Relaxed structures: Sc12InAl3

In Sc12InAl3, one Al atom in 6 (site 2 of 2) was replaced by Ge, Cd or Tl. All runs used one cell of 32 atoms, in which the atoms and the lattice relaxed.

Sc12InAl3 (P4/mmm), relaxed in r2SCAN:
{"group": "P4/mmm", "cell": {"a": 4.454, "c": 17.796}, "sites": [["Al", "1d", 0.5, 0.5, 0.5], ["Al", "2h", 0.5, 0.5, 0.2524], ["In", "1c", 0.5, 0.5, 0], ["Sc", "1a", 0, 0, 0], ["Sc", "1b", 0, 0, 0.5], ["Sc", "2g", 0, 0, 0.2528], ["Sc", "4i", 0, 0.5, 0.1305], ["Sc", "4i", 0, 0.5, 0.3761]]}

Sc12InAl3 (P4/mmm), relaxed in PBEsol:
{"group": "P4/mmm", "cell": {"a": 4.397, "c": 17.581}, "sites": [["Al", "1d", 0.5, 0.5, 0.5], ["Al", "2h", 0.5, 0.5, 0.2522], ["In", "1c", 0.5, 0.5, 0], ["Sc", "1a", 0, 0, 0], ["Sc", "1b", 0, 0, 0.5], ["Sc", "2g", 0, 0, 0.2524], ["Sc", "4i", 0, 0.5, 0.1298], ["Sc", "4i", 0, 0.5, 0.3761]]}

Sc12InAl3 (P4/mmm), relaxed in HSE06:
{"group": "P4/mmm", "cell": {"a": 4.474, "c": 17.862}, "sites": [["Al", "1d", 0.5, 0.5, 0.5], ["Al", "2h", 0.5, 0.5, 0.252], ["In", "1c", 0.5, 0.5, 0], ["Sc", "1a", 0, 0, 0], ["Sc", "1b", 0, 0, 0.5], ["Sc", "2g", 0, 0, 0.2526], ["Sc", "4i", 0, 0.5, 0.1305], ["Sc", "4i", 0, 0.5, 0.3755]]}

Sc12InAl3 (P4/mmm), relaxed in HISS:
{"group": "P4/mmm", "cell": {"a": 4.481, "c": 17.906}, "sites": [["Al", "1d", 0.5, 0.5, 0.5], ["Al", "2h", 0.5, 0.5, 0.252], ["In", "1c", 0.5, 0.5, 0], ["Sc", "1a", 0, 0, 0], ["Sc", "1b", 0, 0, 0.5], ["Sc", "2g", 0, 0, 0.2528], ["Sc", "4i", 0, 0.5, 0.1301], ["Sc", "4i", 0, 0.5, 0.3761]]}

Ge substituting for Al (site 2 of 2) in Sc12InAl3 (P4/mmm), 1 in 6, relaxed in r2SCAN:
{"group": "I4mm", "cell": {"a": 6.285, "c": 35.48}, "sites": [["Al", "2a", 0, 0, 0.1262], ["Al", "2a", 0, 0, 0.2503], ["Al", "2a", 0, 0, 0.6262], ["Al", "2a", 0, 0, 0.7507], ["Al", "2a", 0, 0, 0.8738], ["Ge", "2a", 0, 0, 0.374], ["In", "2a", 0, 0, 0.4997], ["In", "2a", 0, 0, 0.9994], ["Sc", "4b", 0, 0.5, 0.1264], ["Sc", "4b", 0, 0.5, 0.2508], ["Sc", "4b", 0, 0.5, 0.3736], ["Sc", "4b", 0, 0.5, 0.4992], ["Sc", "8c", 0.2494, 0.2494, 0.4338], ["Sc", "8c", 0.2494, 0.2494, 0.3129], ["Sc", "8c", 0.2499, 0.2499, 0.5649], ["Sc", "8c", 0.2499, 0.2499, 0.1884]]}

Ge substituting for Al (site 2 of 2) in Sc12InAl3 (P4/mmm), 1 in 6, relaxed in PBEsol:
{"group": "I4mm", "cell": {"a": 6.205, "c": 35.048}, "sites": [["Al", "2a", 0, 0, 0.1261], ["Al", "2a", 0, 0, 0.2502], ["Al", "2a", 0, 0, 0.6261], ["Al", "2a", 0, 0, 0.7507], ["Al", "2a", 0, 0, 0.8739], ["Ge", "2a", 0, 0, 0.374], ["In", "2a", 0, 0, 0.4997], ["In", "2a", 0, 0, 0.9993], ["Sc", "4b", 0, 0.5, 0.1262], ["Sc", "4b", 0, 0.5, 0.2508], ["Sc", "4b", 0, 0.5, 0.3738], ["Sc", "4b", 0, 0.5, 0.4992], ["Sc", "8c", 0.2486, 0.2486, 0.313], ["Sc", "8c", 0.2487, 0.2487, 0.434], ["Sc", "8c", 0.2499, 0.2499, 0.1884], ["Sc", "8c", 0.2499, 0.2499, 0.5646]]}

Ge substituting for Al (site 2 of 2) in Sc12InAl3 (P4/mmm), 1 in 6, relaxed in HSE06:
{"group": "I4mm", "cell": {"a": 6.319, "c": 35.584}, "sites": [["Al", "2a", 0, 0, 0.126], ["Al", "2a", 0, 0, 0.2503], ["Al", "2a", 0, 0, 0.626], ["Al", "2a", 0, 0, 0.7506], ["Al", "2a", 0, 0, 0.8739], ["Ge", "2a", 0, 0, 0.3743], ["In", "2a", 0, 0, 0.4997], ["In", "2a", 0, 0, 0.9994], ["Sc", "4b", 0, 0.5, 0.1263], ["Sc", "4b", 0, 0.5, 0.2508], ["Sc", "4b", 0, 0.5, 0.3738], ["Sc", "4b", 0, 0.5, 0.4991], ["Sc", "8c", 0.2496, 0.2496, 0.4338], ["Sc", "8c", 0.2497, 0.2497, 0.3131], ["Sc", "8c", 0.25, 0.25, 0.5649], ["Sc", "8c", 0.25, 0.25, 0.6881]]}

Ge substituting for Al (site 2 of 2) in Sc12InAl3 (P4/mmm), 1 in 6, relaxed in HISS:
{"group": "I4mm", "cell": {"a": 6.331, "c": 35.653}, "sites": [["Al", "2a", 0, 0, 0.126], ["Al", "2a", 0, 0, 0.2505], ["Al", "2a", 0, 0, 0.6259], ["Al", "2a", 0, 0, 0.7508], ["Al", "2a", 0, 0, 0.874], ["Ge", "2a", 0, 0, 0.3743], ["In", "2a", 0, 0, 0.4995], ["In", "2a", 0, 0, 0.9993], ["Sc", "4b", 0, 0.5, 0.1265], ["Sc", "4b", 0, 0.5, 0.2509], ["Sc", "4b", 0, 0.5, 0.3738], ["Sc", "4b", 0, 0.5, 0.4989], ["Sc", "8c", 0.2498, 0.2498, 0.434], ["Sc", "8c", 0.25, 0.25, 0.5646], ["Sc", "8c", 0.25, 0.25, 0.3128], ["Sc", "8c", 0.25, 0.25, 0.6885]]}

Cd substituting for Al (site 2 of 2) in Sc12InAl3 (P4/mmm), 1 in 6, relaxed in r2SCAN:
{"group": "I4mm", "cell": {"a": 6.312, "c": 35.671}, "sites": [["Al", "2a", 0, 0, 0.1262], ["Al", "2a", 0, 0, 0.2498], ["Al", "2a", 0, 0, 0.6262], ["Al", "2a", 0, 0, 0.7495], ["Al", "2a", 0, 0, 0.8739], ["Cd", "2a", 0, 0, 0.3738], ["In", "2a", 0, 0, 0.0005], ["In", "2a", 0, 0, 0.5002], ["Sc", "4b", 0, 0.5, 0.0007], ["Sc", "4b", 0, 0.5, 0.1264], ["Sc", "4b", 0, 0.5, 0.2494], ["Sc", "4b", 0, 0.5, 0.3735], ["Sc", "8c", 0.2467, 0.2467, 0.936], ["Sc", "8c", 0.2469, 0.2469, 0.8107], ["Sc", "8c", 0.2497, 0.2497, 0.0655], ["Sc", "8c", 0.2497, 0.2497, 0.6878]]}

Cd substituting for Al (site 2 of 2) in Sc12InAl3 (P4/mmm), 1 in 6, relaxed in PBEsol:
{"group": "I4mm", "cell": {"a": 6.232, "c": 35.222}, "sites": [["Al", "2a", 0, 0, 0.1261], ["Al", "2a", 0, 0, 0.2498], ["Al", "2a", 0, 0, 0.6261], ["Al", "2a", 0, 0, 0.7496], ["Al", "2a", 0, 0, 0.874], ["Cd", "2a", 0, 0, 0.374], ["In", "2a", 0, 0, 0.0005], ["In", "2a", 0, 0, 0.5001], ["Sc", "4b", 0, 0.5, 0.0005], ["Sc", "4b", 0, 0.5, 0.1262], ["Sc", "4b", 0, 0.5, 0.2495], ["Sc", "4b", 0, 0.5, 0.3738], ["Sc", "8c", 0.2468, 0.2468, 0.9362], ["Sc", "8c", 0.2471, 0.2471, 0.8109], ["Sc", "8c", 0.2496, 0.2496, 0.0652], ["Sc", "8c", 0.2497, 0.2497, 0.6878]]}

Cd substituting for Al (site 2 of 2) in Sc12InAl3 (P4/mmm), 1 in 6, relaxed in HSE06:
{"group": "I4mm", "cell": {"a": 6.34, "c": 35.834}, "sites": [["Al", "2a", 0, 0, 0.126], ["Al", "2a", 0, 0, 0.2497], ["Al", "2a", 0, 0, 0.6261], ["Al", "2a", 0, 0, 0.7496], ["Al", "2a", 0, 0, 0.8741], ["Cd", "2a", 0, 0, 0.3739], ["In", "2a", 0, 0, 0.0005], ["In", "2a", 0, 0, 0.5003], ["Sc", "4b", 0, 0.5, 0.0009], ["Sc", "4b", 0, 0.5, 0.1263], ["Sc", "4b", 0, 0.5, 0.2493], ["Sc", "4b", 0, 0.5, 0.3735], ["Sc", "8c", 0.2471, 0.2471, 0.9361], ["Sc", "8c", 0.2474, 0.2474, 0.8107], ["Sc", "8c", 0.2498, 0.2498, 0.6876], ["Sc", "8c", 0.2499, 0.2499, 0.0655]]}

Cd substituting for Al (site 2 of 2) in Sc12InAl3 (P4/mmm), 1 in 6, relaxed in HISS:
{"group": "I4mm", "cell": {"a": 6.349, "c": 35.908}, "sites": [["Al", "2a", 0, 0, 0.1261], ["Al", "2a", 0, 0, 0.2497], ["Al", "2a", 0, 0, 0.626], ["Al", "2a", 0, 0, 0.7494], ["Al", "2a", 0, 0, 0.8741], ["Cd", "2a", 0, 0, 0.3739], ["In", "2a", 0, 0, 0.0005], ["In", "2a", 0, 0, 0.5004], ["Sc", "4b", 0, 0.5, 0.0011], ["Sc", "4b", 0, 0.5, 0.1263], ["Sc", "4b", 0, 0.5, 0.2492], ["Sc", "4b", 0, 0.5, 0.3734], ["Sc", "8c", 0.2473, 0.2473, 0.9361], ["Sc", "8c", 0.2478, 0.2478, 0.8107], ["Sc", "8c", 0.25, 0.25, 0.6877], ["Sc", "8c", 0.25, 0.25, 0.5655]]}

Tl substituting for Al (site 2 of 2) in Sc12InAl3 (P4/mmm), 1 in 6, relaxed in r2SCAN:
{"group": "I4mm", "cell": {"a": 6.314, "c": 35.706}, "sites": [["Al", "2a", 0, 0, 0.1263], ["Al", "2a", 0, 0, 0.2495], ["Al", "2a", 0, 0, 0.6261], ["Al", "2a", 0, 0, 0.7492], ["Al", "2a", 0, 0, 0.8738], ["In", "2a", 0, 0, 0.0008], ["In", "2a", 0, 0, 0.5004], ["Sc", "4b", 0, 0.5, 0.0008], ["Sc", "4b", 0, 0.5, 0.1264], ["Sc", "4b", 0, 0.5, 0.2493], ["Sc", "4b", 0, 0.5, 0.3735], ["Sc", "8c", 0.2448, 0.2448, 0.9363], ["Sc", "8c", 0.2452, 0.2452, 0.8104], ["Sc", "8c", 0.2496, 0.2496, 0.0656], ["Sc", "8c", 0.2496, 0.2496, 0.6878], ["Tl", "2a", 0, 0, 0.3738]]}

Tl substituting for Al (site 2 of 2) in Sc12InAl3 (P4/mmm), 1 in 6, relaxed in PBEsol:
{"group": "I4mm", "cell": {"a": 6.236, "c": 35.248}, "sites": [["Al", "2a", 0, 0, 0.1261], ["Al", "2a", 0, 0, 0.2495], ["Al", "2a", 0, 0, 0.626], ["Al", "2a", 0, 0, 0.7493], ["Al", "2a", 0, 0, 0.8739], ["In", "2a", 0, 0, 0.0008], ["In", "2a", 0, 0, 0.5003], ["Sc", "4b", 0, 0.5, 0.0006], ["Sc", "4b", 0, 0.5, 0.1262], ["Sc", "4b", 0, 0.5, 0.2494], ["Sc", "4b", 0, 0.5, 0.3737], ["Sc", "8c", 0.2454, 0.2454, 0.9364], ["Sc", "8c", 0.2458, 0.2458, 0.8106], ["Sc", "8c", 0.2496, 0.2496, 0.0652], ["Sc", "8c", 0.2497, 0.2497, 0.6878], ["Tl", "2a", 0, 0, 0.3739]]}

Tl substituting for Al (site 2 of 2) in Sc12InAl3 (P4/mmm), 1 in 6, relaxed in HSE06:
{"group": "I4mm", "cell": {"a": 6.338, "c": 35.895}, "sites": [["Al", "2a", 0, 0, 0.1262], ["Al", "2a", 0, 0, 0.2494], ["Al", "2a", 0, 0, 0.626], ["Al", "2a", 0, 0, 0.7493], ["Al", "2a", 0, 0, 0.8741], ["In", "2a", 0, 0, 0.0008], ["In", "2a", 0, 0, 0.5006], ["Sc", "4b", 0, 0.5, 0.0011], ["Sc", "4b", 0, 0.5, 0.1263], ["Sc", "4b", 0, 0.5, 0.2492], ["Sc", "4b", 0, 0.5, 0.3734], ["Sc", "8c", 0.2446, 0.2446, 0.9363], ["Sc", "8c", 0.2458, 0.2458, 0.8104], ["Sc", "8c", 0.2497, 0.2497, 0.6877], ["Sc", "8c", 0.2498, 0.2498, 0.0656], ["Tl", "2a", 0, 0, 0.3739]]}

Tl substituting for Al (site 2 of 2) in Sc12InAl3 (P4/mmm), 1 in 6, relaxed in HISS:
{"group": "I4mm", "cell": {"a": 6.347, "c": 35.971}, "sites": [["Al", "2a", 0, 0, 0.1262], ["Al", "2a", 0, 0, 0.2494], ["Al", "2a", 0, 0, 0.626], ["Al", "2a", 0, 0, 0.7492], ["Al", "2a", 0, 0, 0.8742], ["In", "2a", 0, 0, 0.0008], ["In", "2a", 0, 0, 0.5007], ["Sc", "4b", 0, 0.5, 0.0014], ["Sc", "4b", 0, 0.5, 0.1263], ["Sc", "4b", 0, 0.5, 0.2492], ["Sc", "4b", 0, 0.5, 0.3732], ["Sc", "8c", 0.2447, 0.2447, 0.9363], ["Sc", "8c", 0.2463, 0.2463, 0.8103], ["Sc", "8c", 0.2499, 0.2499, 0.6877], ["Sc", "8c", 0.25, 0.25, 0.0656], ["Tl", "2a", 0, 0, 0.3739]]}
